Relaxed structures: Yb3Pt4

In Yb3Pt4, one Pt atom in 16 (site 1 of 3) was replaced by Ni, Pd or Au. All runs used one cell of 28 atoms, in which the atoms and the lattice relaxed.

Yb3Pt4 (R-3), relaxed in r2SCAN (doubtful):
{"group": "R-3", "cell": {"a": 13.076, "c": 5.64}, "sites": [["Pt", "3a", 0, 0, 0], ["Pt", "3b", 0, 0, 0.5], ["Pt", "18f", 0.0548, 0.7799, 0.7204], ["Yb", "18f", 0.0451, 0.8351, 0.2377]]}

Yb3Pt4 (R-3), relaxed in PBEsol:
{"group": "R-3", "cell": {"a": 12.923, "c": 5.607}, "sites": [["Pt", "3a", 0, 0, 0], ["Pt", "3b", 0, 0, 0.5], ["Pt", "18f", 0.0541, 0.7812, 0.7199], ["Yb", "18f", 0.0453, 0.8343, 0.2362]]}

Pd substituting for Pt (site 1 of 3) in Yb3Pt4 (R-3), 1 in 16, relaxed in r2SCAN:
{"group": "R-3", "cell": {"a": 13.05, "c": 11.306}, "sites": [["Pd", "3a", 0, 0, 0], ["Pt", "3b", 0, 0, 0.5], ["Pt", "6c", 0, 0, 0.2501], ["Pt", "18f", 0.0534, 0.7796, 0.639], ["Pt", "18f", 0.0537, 0.7819, 0.1388], ["Yb", "18f", 0.0441, 0.834, 0.3812], ["Yb", "18f", 0.0445, 0.8339, 0.8801]]}

Pd substituting for Pt (site 1 of 3) in Yb3Pt4 (R-3), 1 in 16, relaxed in PBEsol:
{"group": "R-3", "cell": {"a": 12.897, "c": 11.237}, "sites": [["Pd", "3a", 0, 0, 0], ["Pt", "3b", 0, 0, 0.5], ["Pt", "6c", 0, 0, 0.25], ["Pt", "18f", 0.0532, 0.7813, 0.6397], ["Pt", "18f", 0.0534, 0.7829, 0.1395], ["Yb", "18f", 0.0445, 0.8334, 0.382], ["Yb", "18f", 0.0448, 0.8332, 0.8811]]}

Au substituting for Pt (site 1 of 3) in Yb3Pt4 (R-3), 1 in 16, relaxed in r2SCAN (doubtful):
{"group": "R-3", "cell": {"a": 13.122, "c": 11.276}, "sites": [["Au", "3a", 0, 0, 0], ["Pt", "3b", 0, 0, 0.5], ["Pt", "6c", 0, 0, 0.25], ["Pt", "18f", 0.054, 0.7806, 0.1378], ["Pt", "18f", 0.0544, 0.7801, 0.638], ["Yb", "18f", 0.0446, 0.8348, 0.3804], ["Yb", "18f", 0.045, 0.8315, 0.8786]]}

Au substituting for Pt (site 1 of 3) in Yb3Pt4 (R-3), 1 in 16, relaxed in PBEsol:
{"group": "R-3", "cell": {"a": 12.964, "c": 11.21}, "sites": [["Au", "3a", 0, 0, 0], ["Pt", "3b", 0, 0, 0.5], ["Pt", "6c", 0, 0, 0.2499], ["Pt", "18f", 0.0536, 0.7818, 0.1382], ["Pt", "18f", 0.0539, 0.7816, 0.6385], ["Yb", "18f", 0.0449, 0.8341, 0.3811], ["Yb", "18f", 0.0452, 0.8309, 0.8795]]}
